Relaxed structures: Ni7Sn

Hydrostatic pressure was applied to Ni7Sn. The atoms and the lattice relaxed at each pressure.

Ni7Sn (Fm-3m), spin-polarized, relaxed in PBEsol (VASP):
{"group": "Fm-3m", "cell": {"a": 7.157}, "sites": [["Ni", "4a", 0, 0, 0], ["Ni", "24d", 0, 0.25, 0.25], ["Sn", "4b", 0, 0, 0.5]]}

Ni7Sn (Fm-3m), at 1.5 GPa, spin-polarized, relaxed in PBEsol (VASP):
{"group": "Fm-3m", "cell": {"a": 7.14}, "sites": [["Ni", "4a", 0, 0, 0], ["Ni", "24d", 0, 0.25, 0.25], ["Sn", "4b", 0, 0, 0.5]]}

Ni7Sn (Fm-3m), at 3 GPa, spin-polarized, relaxed in PBEsol (VASP):
{"group": "Fm-3m", "cell": {"a": 7.123}, "sites": [["Ni", "4a", 0, 0, 0], ["Ni", "24d", 0, 0.25, 0.25], ["Sn", "4b", 0, 0, 0.5]]}

Ni7Sn (Fm-3m), at 4.5 GPa, spin-polarized, relaxed in PBEsol (VASP):
{"group": "Fm-3m", "cell": {"a": 7.107}, "sites": [["Ni", "4a", 0, 0, 0], ["Ni", "24d", 0, 0.25, 0.25], ["Sn", "4b", 0, 0, 0.5]]}
